MnCoNi4O8 (F-43m)

The starting structure is that of CoZnCr4O8 (R3m), with Cr replaced by Ni, and Zn replaced by Mn.

Method
VASP relaxed the atoms and the lattice in PBE+U, with PBE PAW potentials (O, Mn_pv, Co, Ni_pv), a 520 eV cutoff, Gaussian smearing of 0.05 eV, U = 3.9 eV on Mn d, U = 3.32 eV on Co d, U = 6.2 eV on Ni d and 5×5×5 k-points along the computed cell's own vectors. r2SCAN was run once at that geometry, with no U, from the same starting spins. The spins are collinear and spin–orbit coupling is left out, so no moment has an orbital part. An atom's moment is the part within a sphere round it, so the atoms' moments needn't add up to the cell's. In a test, such moments on V to Ni lay typically 0.2 to 0.4 μB from measured ordered moments. In a test, a search of spin orders like the one below ended with antiparallel spins for three in four known antiferromagnets, and with parallel ones for seven in eight ferromagnets.

Computing times, on virtual CPUs of a shared Intel Xeon server
Method | k-points | Work | Runs | Total CPU time
PBE+U (VASP) | 5×5×5 | 1 cell of 28 atoms, relaxed | 12 | 33 h
r2SCAN (VASP) | 5×5×5 | 1 cell of 28 atoms, fixed geometry | 1 | 2.6 h
A total includes any relaxation, mostly from another method's geometry, and further runs for band edges, spin states, other properties or references, whose cells and meshes can differ.

In a metal, r2SCAN tends to overstate moments. The PBE+U formation energy is against the pure elements, each relaxed by the same method but with no U on Mn, Co or Ni. It includes the fitted corrections of Wang et al. (2021) that the Materials Project uses: −0.687 eV for each O, −1.668 eV for each Mn, −1.638 eV for each Co and −2.541 eV for each Ni. In a test on known compounds, such values lay typically 0.05 eV per atom from measured enthalpies, and over 0.18 in one case of ten. It doesn't show whether the crystal is stable against other compounds.

Structure
The crystal is cubic, F-43m (No. 216), with a = 8.343 Å. These and the sites are of the conventional cell, and the computed one has 28 atoms.

Element | Site | Position | Spin moment in PBE+U (μB) | Spin moment in r2SCAN (μB)
O | 16e | 0.1330, 0.1330, 0.1330 | −0.15 | 0.00
O | 16e | 0.1173, 0.1173, 0.6173 | −0.08 | 0.09
Mn | 4a | 0, 0, 0 | 4.00 | 3.76
Co | 4d | 1/4, 1/4, 3/4 | 2.39 | 2.35
Ni | 16e | 0.1244, 0.1244, 0.3756 | 1.60 | 1.29

Results
Property | Method and value
Net spin moment of the 28-atom cell | PBE+U gives 24.00 μB, r2SCAN gives 24.00 μB
Formation energy | PBE+U gives −1.252 eV/atom
Volume | PBE+U gives 10.37 Å³ per atom

In PBE+U the state given has parallel spins, and no gap or one of under 0.1 eV. Its spins started with sizes of 5 μB on Mn, 4 μB on Co and 3 μB on Ni. The crystal was first relaxed from a start with parallel spins, and two other patterns of signs were then tried at that geometry. The first state is the one given. The nearest other had antiparallel spins that don't cancel, with a net moment of 1.59 μB for this cell, and lay 23 meV per atom of Co, Mn or Ni above it. An order that wasn't tried may lie lower. The relaxation kept the symmetry of the atoms and their starting spins. Any distortions of under 0.02 Å were then averaged out. The crystal started in the space group R3m and ended in F-43m.